Cs2Mg2Zn6AsP5 (Fmm2)

This crystal was built from CsCdZn3As3 (Pmm2) by replacing Cd by Mg, then replacing 83.3% of the As by P in an ordered pattern.

VASP relaxed the cell in r2SCAN, with PBE PAW potentials (Mg, P, Zn, As, Cs_sv), a 450 eV cutoff, Gaussian smearing of 0.02 eV. That geometry also served for the hybrid HSE06 (VASP).

Computing times, on virtual CPUs of a shared AMD EPYC server
Method | k-points | One run
r2SCAN (VASP) | 4×4×4 | 5.1 min on 6 CPUs
mBJ (VASP) | 4×4×4 | 35 min on 2 CPUs
r2SCAN-L (VASP) | 4×4×4 | 11 min on 2 CPUs
r2SCAN0 (VASP) | 3×3×3 | 7.4 min on 16 CPUs
HSE06 (VASP) | 3×3×3 | 9.9 min on 16 CPUs
One run is the wall time to compute the 16-atom cell from scratch, at fixed geometry with those k-points, plus any analysis of its bands, orbitals and charges, which differs between methods. Semilocal runs correct the energies, forces and stresses of HSE06 (VASP) for a coarse k-mesh, and a single run's time leaves them out.

The formation energy's elemental references include orthorhombic P. The HSE06 k-mesh is coarse, which can put its gap about 0.05 eV off.

Property | Method and value
Band gap (eV) | r2SCAN gives 0.86, HSE06 gives 1.33
Formation energy (eV/atom) | r2SCAN gives −0.511
Volume per atom (Å³) | r2SCAN gives 22.60
Harmonic-mean electron mass (m_e) | r2SCAN gives 0.251, HSE06 gives 0.250

In r2SCAN the gap is direct in this ordered cell; the conduction edge is mainly Zn s. r2SCAN0 typically makes a semiconductor's gap 0.7 eV too wide. The hybrid r2SCAN0 in the program VASP disagrees on the band gap, giving 2.19 eV. PBEsol in the program VASP disagrees on the band gap, giving 0.47 eV.

At 0 K, the machine-learned potential SevenNet-l3i5 finds almost no stiffness against one strain. Its r2SCAN energy of mixing from CsMgZn3As3 and CsMgZn3P3 in the Pmm2 structure is +5 meV/atom.

The crystal is orthorhombic (Fmm2). Its primitive cell in POSCAR format:
Cs2Mg2Zn6AsP5
1.0
-4.097 4.1966 0
-4.097 -4.1966 0
4.097 0 10.516
Zn P As Mg Cs
6 5 1 2 2
Direct
0.4254 0.921 0.3464
0.921 0.4254 0.3464
0.575 0.0849 0.6599
0.0849 0.575 0.6599
0.0829 0.0829 0.6593
0.5764 0.5764 0.6593
0.2546 0.2546 0.5091
0.1139 0.6139 0.2277
0.6139 0.1139 0.2277
0.3886 0.8886 0.7772
0.8886 0.3886 0.7772
0.754 0.754 0.5079
0.9325 0.9325 0.3543
0.4219 0.4219 0.3543
0.0001 0.0001 0.0001
0.5011 0.5011 0.0022